Cubic Cr2Al3Si from first principles

The starting structure is that of Fe2Al3Si (Fd-3m), with Fe replaced by Cr.

VASP relaxed the atoms and the lattice in PBE, with PBE PAW potentials (Al, Si, Cr_pv), a 520 eV cutoff, Gaussian smearing of 0.1 eV and 4×4×4 k-points along the computed cell's own vectors. The spins are collinear and spin–orbit coupling is left out, so no moment has an orbital part. An atom's moment is the part within a sphere round it, so the atoms' moments needn't add up to the cell's. In a test, such moments on V to Ni lay typically 0.2 to 0.4 μB from measured ordered moments. In a test, a search of spin orders like the one below ended with antiparallel spins for three in four known antiferromagnets, and with parallel ones for seven in eight ferromagnets.

Computing times, on virtual CPUs of a shared server
Method | k-points | Work | Runs | Total CPU time
PBE (VASP) | 4×4×4 | 1 cell of 24 atoms, relaxed | 5 | 78 min
A total includes any relaxation, mostly from another method's geometry, and further runs for band edges, spin states, other properties or references, whose cells and meshes can differ.

The PBE formation energy is against the pure elements, each relaxed by the same method, and has no fitted corrections. In a test on known compounds, such values lay typically 0.05 eV per atom from measured enthalpies, and over 0.18 in one case of ten. It doesn't show whether the crystal is stable against other compounds.

The crystal is cubic (Fd-3m). Its 24-atom cell in POSCAR format:
Cr2Al3Si
1.0
0 5.5559 5.5559
5.5559 0 5.5559
5.5559 5.5559 0
Al Si Cr
12 4 8
Direct
0.3041 0.3041 0.6959
0.6959 0.6959 0.3041
0.3041 0.6959 0.3041
0.6959 0.3041 0.6959
0.6959 0.3041 0.3041
0.3041 0.6959 0.6959
0.9459 0.9459 0.5541
0.5541 0.5541 0.9459
0.9459 0.5541 0.9459
0.5541 0.9459 0.5541
0.5541 0.9459 0.9459
0.9459 0.5541 0.5541
0.625 0.125 0.125
0.125 0.625 0.125
0.125 0.125 0.625
0.125 0.125 0.125
0.2633 0.9122 0.9122
0.9122 0.2633 0.9122
0.9122 0.9122 0.2633
0.9122 0.9122 0.9122
0.9867 0.3378 0.3378
0.3378 0.9867 0.3378
0.3378 0.3378 0.9867
0.3378 0.3378 0.3378

Spin moments in μB, in the same order of atoms:
PBE: −0.02 −0.02 −0.02 −0.02 −0.02 −0.02 −0.02 −0.02 −0.02 −0.02 −0.02 −0.02 −0.05 −0.05 −0.05 −0.05 1.68 1.68 1.68 1.68 1.68 1.68 1.68 1.68

Net spin moment of the 24-atom cell: PBE gives 13.37 μB
Formation energy: PBE gives −0.130 eV/atom
Volume: PBE gives 14.29 Å³ per atom

In PBE the state given has parallel spins, and no gap or one of under 0.1 eV. Its spins started with sizes of 3 μB on Cr. The crystal was first relaxed from a start with parallel spins, and two other patterns of signs were then tried at that geometry. The first state is the one given. The nearest other had antiparallel spins that cancel, and lay 103 meV per atom of Cr above it. An order that wasn't tried may lie lower. The relaxation kept the symmetry of the atoms and their starting spins. Any distortions of under 0.02 Å were then averaged out.